Relaxed structures: PbNb2O6

Biaxial strain was applied to PbNb2O6 in the (001) plane. Positive strain is tensile. Indices refer to the conventional cell of the ordered crystal (C2/m). The atoms and the rest of the lattice relaxed, so that the only stress is the imposed one.

PbNb2O6 (C2/m), relaxed in r2SCAN+rVV10 (our DFT code):
{"group": "C2/m", "cell": {"a": 9.948, "b": 3.85, "c": 7.522, "beta": 113.68}, "sites": [["Nb", "4i", 0.1767, 0, 0.6213], ["O", "4i", 0.0112, 0, 0.6745], ["O", "4i", 0.1787, 0.5, 0.1362], ["O", "4i", 0.1994, 0.5, 0.5649], ["Pb", "2a", 0, 0, 0]]}

PbNb2O6 (C2/m), -3% biaxial strain in the (001) plane, relaxed in HSE06 (our DFT code):
{"group": "C2/m", "cell": {"a": 9.708, "b": 3.738, "c": 7.697, "beta": 111.87}, "sites": [["Nb", "4i", 0.176, 0, 0.6238], ["O", "4i", 0.0064, 0, 0.6714], ["O", "4i", 0.1834, 0.5, 0.1429], ["O", "4i", 0.1961, 0.5, 0.5603], ["Pb", "2a", 0, 0, 0]]}

PbNb2O6 (C2/m), -3% biaxial strain in the (001) plane, relaxed in PBEsol (our DFT code):
{"group": "C2/m", "cell": {"a": 9.693, "b": 3.733, "c": 7.634, "beta": 111.94}, "sites": [["Nb", "4i", 0.1758, 0, 0.6249], ["O", "4i", 0.004, 0, 0.6721], ["O", "4i", 0.1828, 0.5, 0.1373], ["O", "4i", 0.1956, 0.5, 0.5599], ["Pb", "2a", 0, 0, 0]]}

PbNb2O6 (C2/m), -3% biaxial strain in the (001) plane, relaxed in r2SCAN (our DFT code):
{"group": "C2/m", "cell": {"a": 9.708, "b": 3.743, "c": 7.675, "beta": 111.59}, "sites": [["Nb", "4i", 0.1761, 0, 0.6259], ["O", "4i", 0.0045, 0, 0.6721], ["O", "4i", 0.1839, 0.5, 0.1385], ["O", "4i", 0.1955, 0.5, 0.5606], ["Pb", "2a", 0, 0, 0]]}

PbNb2O6 (C2/m), -3% biaxial strain in the (001) plane, relaxed in r2SCAN+rVV10 (our DFT code):
{"group": "C2/m", "cell": {"a": 9.651, "b": 3.734, "c": 7.626, "beta": 111.38}, "sites": [["Nb", "4i", 0.1761, 0, 0.6271], ["O", "4i", 0.0026, 0, 0.672], ["O", "4i", 0.1849, 0.5, 0.1355], ["O", "4i", 0.1949, 0.5, 0.5605], ["Pb", "2a", 0, 0, 0]]}

PbNb2O6 (C2/m), -1.5% biaxial strain in the (001) plane, relaxed in HSE06 (our DFT code):
{"group": "C2/m", "cell": {"a": 9.858, "b": 3.796, "c": 7.643, "beta": 112.97}, "sites": [["Nb", "4i", 0.1762, 0, 0.6207], ["O", "4i", 0.0105, 0, 0.6725], ["O", "4i", 0.1806, 0.5, 0.1436], ["O", "4i", 0.1982, 0.5, 0.5623], ["Pb", "2a", 0, 0, 0]]}

PbNb2O6 (C2/m), -1.5% biaxial strain in the (001) plane, relaxed in PBEsol (our DFT code):
{"group": "C2/m", "cell": {"a": 9.843, "b": 3.79, "c": 7.585, "beta": 113.1}, "sites": [["Nb", "4i", 0.1759, 0, 0.6216], ["O", "4i", 0.0083, 0, 0.6732], ["O", "4i", 0.1797, 0.5, 0.1382], ["O", "4i", 0.198, 0.5, 0.5624], ["Pb", "2a", 0, 0, 0]]}

PbNb2O6 (C2/m), -1.5% biaxial strain in the (001) plane, relaxed in r2SCAN (our DFT code):
{"group": "C2/m", "cell": {"a": 9.857, "b": 3.801, "c": 7.621, "beta": 112.73}, "sites": [["Nb", "4i", 0.1763, 0, 0.6229], ["O", "4i", 0.0086, 0, 0.6731], ["O", "4i", 0.1809, 0.5, 0.1391], ["O", "4i", 0.1978, 0.5, 0.5629], ["Pb", "2a", 0, 0, 0]]}

PbNb2O6 (C2/m), -1.5% biaxial strain in the (001) plane, relaxed in r2SCAN+rVV10 (our DFT code):
{"group": "C2/m", "cell": {"a": 9.799, "b": 3.792, "c": 7.571, "beta": 112.54}, "sites": [["Nb", "4i", 0.1764, 0, 0.6241], ["O", "4i", 0.0068, 0, 0.673], ["O", "4i", 0.1817, 0.5, 0.1358], ["O", "4i", 0.1975, 0.5, 0.5631], ["Pb", "2a", 0, 0, 0]]}

PbNb2O6 (C2/m), +1.5% biaxial strain in the (001) plane, relaxed in HSE06 (our DFT code):
{"group": "C2/m", "cell": {"a": 10.159, "b": 3.912, "c": 7.551, "beta": 115.05}, "sites": [["Nb", "4i", 0.1767, 0, 0.6158], ["O", "4i", 0.0192, 0, 0.6761], ["O", "4i", 0.1756, 0.5, 0.1446], ["O", "4i", 0.2011, 0.5, 0.5646], ["Pb", "2a", 0, 0, 0]]}

PbNb2O6 (C2/m), +1.5% biaxial strain in the (001) plane, relaxed in PBEsol (our DFT code):
{"group": "C2/m", "cell": {"a": 10.143, "b": 3.906, "c": 7.501, "beta": 115.3}, "sites": [["Nb", "4i", 0.1766, 0, 0.6161], ["O", "4i", 0.0175, 0, 0.6768], ["O", "4i", 0.1739, 0.5, 0.1392], ["O", "4i", 0.2011, 0.5, 0.5654], ["Pb", "2a", 0, 0, 0]]}

PbNb2O6 (C2/m), +1.5% biaxial strain in the (001) plane, relaxed in r2SCAN (our DFT code):
{"group": "C2/m", "cell": {"a": 10.157, "b": 3.917, "c": 7.529, "beta": 114.91}, "sites": [["Nb", "4i", 0.177, 0, 0.6178], ["O", "4i", 0.0175, 0, 0.6766], ["O", "4i", 0.1752, 0.5, 0.1398], ["O", "4i", 0.201, 0.5, 0.5657], ["Pb", "2a", 0, 0, 0]]}

PbNb2O6 (C2/m), +1.5% biaxial strain in the (001) plane, relaxed in r2SCAN+rVV10 (our DFT code):
{"group": "C2/m", "cell": {"a": 10.097, "b": 3.908, "c": 7.479, "beta": 114.78}, "sites": [["Nb", "4i", 0.1771, 0, 0.619], ["O", "4i", 0.0158, 0, 0.6764], ["O", "4i", 0.1758, 0.5, 0.1362], ["O", "4i", 0.2011, 0.5, 0.5663], ["Pb", "2a", 0, 0, 0]]}

PbNb2O6 (C2/m), +3% biaxial strain in the (001) plane, relaxed in HSE06 (our DFT code):
{"group": "C2/m", "cell": {"a": 10.309, "b": 3.969, "c": 7.509, "beta": 116.02}, "sites": [["Nb", "4i", 0.1772, 0, 0.6141], ["O", "4i", 0.0236, 0, 0.6782], ["O", "4i", 0.1734, 0.5, 0.1445], ["O", "4i", 0.2025, 0.5, 0.5656], ["Pb", "2a", 0, 0, 0]]}

PbNb2O6 (C2/m), +3% biaxial strain in the (001) plane, relaxed in PBEsol (our DFT code):
{"group": "C2/m", "cell": {"a": 10.293, "b": 3.963, "c": 7.462, "beta": 116.36}, "sites": [["Nb", "4i", 0.177, 0, 0.6141], ["O", "4i", 0.0221, 0, 0.6791], ["O", "4i", 0.1713, 0.5, 0.1391], ["O", "4i", 0.2026, 0.5, 0.5665], ["Pb", "2a", 0, 0, 0]]}

PbNb2O6 (C2/m), +3% biaxial strain in the (001) plane, relaxed in r2SCAN (our DFT code):
{"group": "C2/m", "cell": {"a": 10.308, "b": 3.975, "c": 7.487, "beta": 115.95}, "sites": [["Nb", "4i", 0.1774, 0, 0.6159], ["O", "4i", 0.022, 0, 0.6788], ["O", "4i", 0.1727, 0.5, 0.1396], ["O", "4i", 0.2025, 0.5, 0.5668], ["Pb", "2a", 0, 0, 0]]}

PbNb2O6 (C2/m), +3% biaxial strain in the (001) plane, relaxed in r2SCAN+rVV10 (our DFT code):
{"group": "C2/m", "cell": {"a": 10.247, "b": 3.965, "c": 7.438, "beta": 115.87}, "sites": [["Nb", "4i", 0.1776, 0, 0.617], ["O", "4i", 0.0204, 0, 0.6787], ["O", "4i", 0.173, 0.5, 0.136], ["O", "4i", 0.2026, 0.5, 0.5675], ["Pb", "2a", 0, 0, 0]]}

PbNb2O6 (C2/m), +3% biaxial strain in the (001) plane, relaxed in AM05 (SIESTA):
{"group": "C2/m", "cell": {"a": 10.312, "b": 3.977, "c": 7.526, "beta": 116.16}, "sites": [["Nb", "4i", 0.1765, 0, 0.6127], ["O", "4i", 0.0208, 0, 0.677], ["O", "4i", 0.173, 0.5, 0.1408], ["O", "4i", 0.2029, 0.5, 0.5662], ["Pb", "2a", 0, 0, 0]]}

PbNb2O6 (C2/m), +3% biaxial strain in the (001) plane, other dimensions held, relaxed in HSE06 (our DFT code):
{"group": "C2/m", "cell": {"a": 10.309, "b": 3.969, "c": 7.634, "beta": 114.67}, "sites": [["Nb", "4i", 0.1776, 0, 0.6143], ["O", "4i", 0.0232, 0, 0.6763], ["O", "4i", 0.1753, 0.5, 0.1519], ["O", "4i", 0.2017, 0.5, 0.5646], ["Pb", "2a", 0, 0, 0]]}

PbNb2O6 (C2/m), +3% biaxial strain in the (001) plane, other dimensions held, relaxed in PBEsol (our DFT code):
{"group": "C2/m", "cell": {"a": 10.292, "b": 3.963, "c": 7.579, "beta": 114.86}, "sites": [["Nb", "4i", 0.1769, 0, 0.6139], ["O", "4i", 0.0209, 0, 0.6769], ["O", "4i", 0.1736, 0.5, 0.1478], ["O", "4i", 0.2011, 0.5, 0.5649], ["Pb", "2a", 0, 0, 0]]}

PbNb2O6 (C2/m), +3% biaxial strain in the (001) plane, other dimensions held, relaxed in r2SCAN (our DFT code):
{"group": "C2/m", "cell": {"a": 10.307, "b": 3.975, "c": 7.611, "beta": 114.48}, "sites": [["Nb", "4i", 0.1775, 0, 0.6158], ["O", "4i", 0.0212, 0, 0.6768], ["O", "4i", 0.1749, 0.5, 0.148], ["O", "4i", 0.2013, 0.5, 0.5653], ["Pb", "2a", 0, 0, 0]]}

PbNb2O6 (C2/m), +3% biaxial strain in the (001) plane, other dimensions held, relaxed in r2SCAN+rVV10 (our DFT code):
{"group": "C2/m", "cell": {"a": 10.247, "b": 3.965, "c": 7.56, "beta": 114.31}, "sites": [["Nb", "4i", 0.1774, 0, 0.6166], ["O", "4i", 0.0193, 0, 0.6766], ["O", "4i", 0.1754, 0.5, 0.1452], ["O", "4i", 0.2011, 0.5, 0.5657], ["Pb", "2a", 0, 0, 0]]}
